Crystal record: MnFeCo20Pt2 (Amm2)

This crystal was built from FeCo10Ni (Pmm2; itself made from Co by substitution) by replacing 50% of the Fe by Mn in an ordered pattern, then replacing Ni by Pt.

The DFT code relaxed the cell in PBEsol, with the DFT code's soft PAW datasets, plane waves to 420 eV, Gaussian smearing of 0.1 eV. That geometry also served for the hybrid HSE06.

Computing times, on virtual CPUs of a shared AMD EPYC server
Method | k-points | One run
PBEsol | 7×7×3 | 2.4 min on 4 CPUs
HSE06 | 7×7×3 | 15 min on 16 CPUs
One run is the wall time to compute the 24-atom cell from scratch, at fixed geometry with those k-points, plus any analysis of its bands, orbitals and charges, which differs between methods.

The formation energy's elemental references include antiferromagnetic fcc Mn. HSE06 tends to make a metal's bands too wide and its moments too large, so a GGA is often nearer to measurement. The density of states is a broadened average over interpolated bands, and can be 20% or more from the value at the Fermi level itself. The spins were started parallel, and another order may lie lower. A review of the runs doubts the density of states, spin moment per atom and formation energy from PBEsol, as the run may have ended in a false, metastable or unconverged electronic or spin state.

data_MnFeCo20Pt2
_symmetry_space_group_name_H-M 'Amm2'
_symmetry_Int_Tables_number 38
_cell_length_a 12.122
_cell_length_b 5.047
_cell_length_c 8.594
_cell_angle_alpha 90
_cell_angle_beta 90
_cell_angle_gamma 90
loop_
_atom_site_label
_atom_site_fract_x
_atom_site_fract_y
_atom_site_fract_z
Mn1 0.5 0 0.0881
Fe1 0.5 0 0.5883
Co1 0.334 0 0.9138
Co2 0.3354 0 0.4141
Co3 0.1715 0.25 0.3362
Co4 0 0 0.9151
Co5 0 0 0.4152
Co6 0.5 0.2506 0.3379
Co7 0.3328 0.2505 0.1658
Co8 0.1748 0 0.0814
Co9 0.1749 0 0.5811
Pt1 0 0.2501 0.1644

Property | PBEsol | HSE06
Formation energy (eV/atom) | 0.036 | n/a
Spin moment per atom (μB) | 1.54 | 1.85
Volume per atom (Å³) | 10.95 | n/a
Density of states within 0.4 eV of E_F (states/eV per atom) | 1.15 | 0.34

It has no band gap in PBEsol, and the states at the Fermi level are mainly Co d. It has none in HSE06 either. r2SCAN in a DFT program has no result, as it relaxes the crystal to another structure.

At 0 K, the machine-learned potential SevenNet-0 finds it unstable, with imaginary vibration at the zone centre (down to 56i cm⁻¹). In PBEsol it is unstable against its elements.